Relaxed structures: W2Se3S

The amount of As in a sheet of W2Se3S was varied, by putting it in place of one S atom in cells of 36 and 24 atoms. In each cell the atoms and the in-plane lattice relaxed.

As substituting for S in a sheet of W2Se3S, 16.7% As, relaxed in PBEsol (GPAW):
36
Lattice="0 -11.2213 0 9.7258 5.6107 0 0 0 16.4158" pbc="T T F"
As 0 -7.48 6.431
Se 1.622 -4.682 6.513
Se 4.863 -4.683 6.517
Se 8.104 -4.685 6.513
Se 1.621 0.925 6.513
Se 4.862 0.928 6.517
Se 8.104 0.928 6.513
S 3.244 -7.482 6.678
S 0 -1.872 6.682
S 3.243 -1.872 6.68
S 6.482 -1.871 6.678
S 6.483 3.738 6.68
W 0 -9.334 8.192
W 3.24 -9.334 8.2
W 1.621 -6.571 8.197
W 4.864 -6.571 8.207
W 0 -3.727 8.201
W 3.242 -3.723 8.203
W 6.486 -3.724 8.2
W 1.623 -0.961 8.206
W 4.862 -0.961 8.207
W 8.104 -0.961 8.197
W 6.484 1.887 8.203
W 8.102 4.649 8.206
Se 0 -7.484 9.887
Se 3.242 -7.484 9.913
Se 1.621 -4.682 9.875
Se 4.866 -4.68 9.875
Se 8.105 -4.682 9.874
Se 0 -1.876 9.911
Se 3.243 -1.873 9.916
Se 6.483 -1.873 9.913
Se 1.62 0.928 9.874
Se 4.86 0.93 9.875
Se 8.105 0.929 9.875
Se 6.483 3.738 9.916

As substituting for S in a sheet of W2Se3S, 25% As, spin-polarized, relaxed in PBEsol (GPAW):
24
Lattice="6.4942 5.6065 0 -6.4942 5.6065 0 0 0 16.4158" pbc="T T F"
As 0 3.748 6.427
Se -4.871 6.542 6.527
Se -1.63 6.526 6.524
Se 1.63 6.526 6.524
Se 4.871 6.542 6.527
S -3.261 3.735 6.67
S 3.261 3.735 6.67
S 0 9.346 6.689
W 0 1.901 8.212
W -4.867 4.647 8.214
W -1.636 4.616 8.197
W 1.636 4.616 8.197
W 4.867 4.647 8.214
W -3.251 7.508 8.204
W 0 7.492 8.198
W 3.251 7.508 8.204
Se -3.254 3.734 9.929
Se 0 3.741 9.902
Se 3.254 3.734 9.929
Se -4.871 6.539 9.879
Se -1.623 6.528 9.865
Se 1.623 6.528 9.865
Se 4.871 6.539 9.879
Se 0 9.336 9.916
